Computed properties of Hf4SiP (P4/mcc)

The starting structure is a calculated one from the Alexandria database (agm005878282).

The geometry is from r2SCAN (our DFT code, 500 eV cutoff) under symmetry constraints. Single-point runs followed with the hybrid HSE06 (our DFT code). Values from PBEsol (our DFT code) and the machine-learned potential PET-OMAD-S follow a separate relaxation.

Computing times, on virtual CPUs of a shared AMD EPYC server
Method | k-points | One run
r2SCAN (our DFT code) | 5×5×6 | 70 s on 1 CPU
r2SCAN (VASP) | 5×5×6 | not given
PBEsol (our DFT code) | 5×5×6 | 44 s on 1 CPU
MVS (VASP) | 5×5×6 | not given
r2SCAN+SOC (our DFT code) | 5×5×6 | 77 s on 4 CPUs
HSE06 (our DFT code) | 5×5×6 | 77 s on 8 CPUs
PET-OMAD-S | n/a | under 1 s on 1 CPU
One run is the wall time to compute the 12-atom cell from scratch, at fixed geometry with those k-points, plus any analysis of its bands, orbitals and charges, which differs between methods.

The formation energy's elemental references include orthorhombic P. HSE06 tends to make a metal's bands too wide and its moments too large, so a GGA is often nearer to measurement. The density of states is a broadened average over interpolated bands, and can be 20% or more from the value at the Fermi level itself.

The crystal is tetragonal (P4/mcc). Its primitive cell in fractional coordinates:
a, b, c = 6.443, 6.443, 5.222 Å; α, β, γ = 90°, 90°, 90°
Si 0 0 0.25
Si 0 0 0.75
P 0.5 0.5 0.25
P 0.5 0.5 0.75
Hf 0.1609 0.3435 0
Hf 0.8391 0.6565 0
Hf 0.6565 0.1609 0
Hf 0.3435 0.8391 0
Hf 0.1609 0.6565 0.5
Hf 0.8391 0.3435 0.5
Hf 0.6565 0.8391 0.5
Hf 0.3435 0.1609 0.5

At 0 K, PBEsol finds no imaginary vibration at the zone centre.

Property | Method and value
Formation energy (eV/atom) | r2SCAN gives −0.932, PBEsol gives −0.941, PET-OMAD-S gives −0.932
Volume per atom (Å³) | r2SCAN gives 18.07, PBEsol gives 17.67, PET-OMAD-S gives 17.78
Bulk modulus (GPa) | PBEsol gives 154, PET-OMAD-S gives 130
Density of states within 0.4 eV of E_F (states/eV per atom) | r2SCAN gives 0.36, HSE06 gives 0.29, PBEsol gives 0.40
Shear modulus (GPa) | PBEsol gives 108, PET-OMAD-S gives 80
Debye temperature from elasticity (K) | PBEsol gives 377, PET-OMAD-S gives 325
Highest phonon at Γ (cm⁻¹) | PBEsol gives 355, PET-OMAD-S gives 341

It has no band gap in r2SCAN, and the states at the Fermi level are mainly Hf d. It has none in HSE06 either.